Relaxed structures: InGaAlP3

Films of InGaAlP3 with (010) faces were cut to different thicknesses. Each has the bulk's composition, and bare surfaces. Indices refer to the conventional cell of the ordered crystal (Imm2). On the tetragonal axes of the simpler crystal in which Al and Ga aren't told apart, (010) is of the type {100}. The in-plane lattice was held at the bulk's, and all atoms relaxed.

The (010) surface of InGaAlP3 (Imm2), 4.0 Å film, relaxed in PBEsol:
12
Lattice="3.9484 0 0 0 16.8087 0 0 0 14.978" pbc="T T F"
P 0 6.757 5.841
P 0 13.19 6.165
In 1.974 8.01 6.656
P 0 1.732 7.072
Ga 0 11.124 7.135
Al 1.974 13.816 7.275
Al 0 5.411 7.703
Ga 1.974 2.719 7.843
P 1.974 10.136 7.906
In 0 16.415 8.322
P 1.974 4.786 8.813
P 1.974 15.161 9.137

The (010) surface of InGaAlP3 (Imm2), 9.9 Å film, relaxed in PBEsol:
30
Lattice="3.9484 0 0 0 16.8087 0 0 0 20.9119" pbc="T T F"
P 0 1.549 6.211
P 0 6.735 6.323
P 0 12.559 6.359
Ga 1.974 2.599 6.937
In 1.974 8.089 6.919
Al 1.974 13.641 6.975
In 0 0.158 8.357
Al 0 5.652 8.429
P 1.974 10.073 8.438
Ga 0 11.405 8.433
P 1.974 4.314 8.522
P 1.974 15.402 8.491
P 0 1.609 10.456
Ga 1.974 2.943 10.456
P 0 6.93 10.456
In 1.974 8.519 10.456
P 0 12.699 10.456
Al 1.974 14.069 10.456
P 1.974 4.314 12.39
P 1.974 15.402 12.421
Al 0 5.652 12.483
P 1.974 10.073 12.474
Ga 0 11.405 12.478
In 0 0.158 12.555
Al 1.974 13.641 13.937
Ga 1.974 2.599 13.975
In 1.974 8.089 13.993
P 0 6.735 14.589
P 0 12.559 14.553
P 0 1.549 14.7
